Relaxed structures: FeB

Biaxial strain was applied to FeB in the (010) plane. Positive strain is tensile. The atoms and the rest of the lattice relaxed, so that the only stress is the imposed one.

FeB (Pnma), -2% biaxial strain in the (010) plane, spin-polarized, relaxed in PBEsol (VASP):
{"group": "Pnma", "cell": {"a": 5.213, "b": 3.019, "c": 3.879}, "sites": [["B", "4c", 0.0355, 0.25, 0.8777], ["Fe", "4c", 0.1777, 0.25, 0.3772]]}

FeB (Pnma), -1% biaxial strain in the (010) plane, spin-polarized, relaxed in PBEsol (VASP):
{"group": "Pnma", "cell": {"a": 5.267, "b": 2.975, "c": 3.919}, "sites": [["B", "4c", 0.0352, 0.25, 0.8787], ["Fe", "4c", 0.1777, 0.25, 0.3781]]}

FeB (Pnma), +1% biaxial strain in the (010) plane, spin-polarized, relaxed in PBEsol (VASP):
{"group": "Pnma", "cell": {"a": 5.373, "b": 2.907, "c": 3.998}, "sites": [["B", "4c", 0.0349, 0.25, 0.8792], ["Fe", "4c", 0.178, 0.25, 0.3789]]}

FeB (Pnma), +2% biaxial strain in the (010) plane, spin-polarized, relaxed in PBEsol (VASP):
{"group": "Pnma", "cell": {"a": 5.426, "b": 2.878, "c": 4.037}, "sites": [["B", "4c", 0.0349, 0.25, 0.879], ["Fe", "4c", 0.1783, 0.25, 0.379]]}

FeB (Pnma), +2% biaxial strain in the (010) plane, other dimensions held, spin-polarized, relaxed in PBEsol (VASP):
{"group": "Pnma", "cell": {"a": 5.426, "b": 2.938, "c": 4.037}, "sites": [["B", "4c", 0.0347, 0.25, 0.8803], ["Fe", "4c", 0.1783, 0.25, 0.3789]]}
